Computed properties of CdTl2Cl2 (I4/mmm)

This crystal was built from HgTl2F2 (I4/mmm) by replacing F by Cl, then replacing Hg by Cd.

We optimised the atoms and lattice with plane-wave r2SCAN in our DFT code, keeping the symmetry. We then ran the hybrid HSE06 (VASP) on the result. For comparison we relaxed it with PBEsol (VASP) and the machine-learned potential PET-MAD-S 1.6.

Computing times, on virtual CPUs of a shared AMD EPYC server
Method | k-points | One run
r2SCAN (our DFT code) | 5×5×5 | 26 s on 1 CPU
PBEsol (VASP) | 5×5×5 | not given
mBJ (VASP) | 5×5×5 | not given
OFR2 (VASP) | 5×5×5 | not given
HSE06 (VASP) | 3×3×3 | not given
PET-MAD-S 1.6 | n/a | under 1 s on 1 CPU
One run is the wall time to compute the 5-atom cell from scratch, at fixed geometry with those k-points, plus any analysis of its bands, orbitals and charges, which differs between methods.

A machine-learned potential finds that this structure, once disturbed, distorts and gains at least 24 meV per atom. Spin-orbit coupling is left out of the properties listed below, though the crystal holds Tl.

The crystal is tetragonal, I4/mmm (No. 139), with a = 5.212 Å, c = 13.375 Å. Its sites are Cl 4d (0, 1/2, 1/4); Cd 2a (0, 0, 0); Tl 4e (0, 0, 0.3612).

At 0 K, r2SCAN finds a vibration that is very soft or unstable.

Property | r2SCAN | HSE06 | PBEsol | PET-MAD-S 1.6
Band gap (eV) | 2.08 | 2.34 | 1.59 | n/a
Formation energy (eV/atom) | −0.724 | n/a | −0.538 | −0.738
Volume per atom (Å³) | 36.33 | n/a | 33.96 | 36.54
Harmonic-mean electron mass (m_e) | 0.317 | n/a | 0.278 | n/a
Harmonic-mean hole mass (m_e) | 0.68 | n/a | 0.52 | n/a
Mean electronic permittivity | 4.80 | n/a | 5.62 | n/a
Highest TO phonon at Γ (cm⁻¹) | 145 | n/a | 151 | 141

In r2SCAN the gap is indirect; the valence edge is mainly Cd s; the conduction edge is mainly Tl p.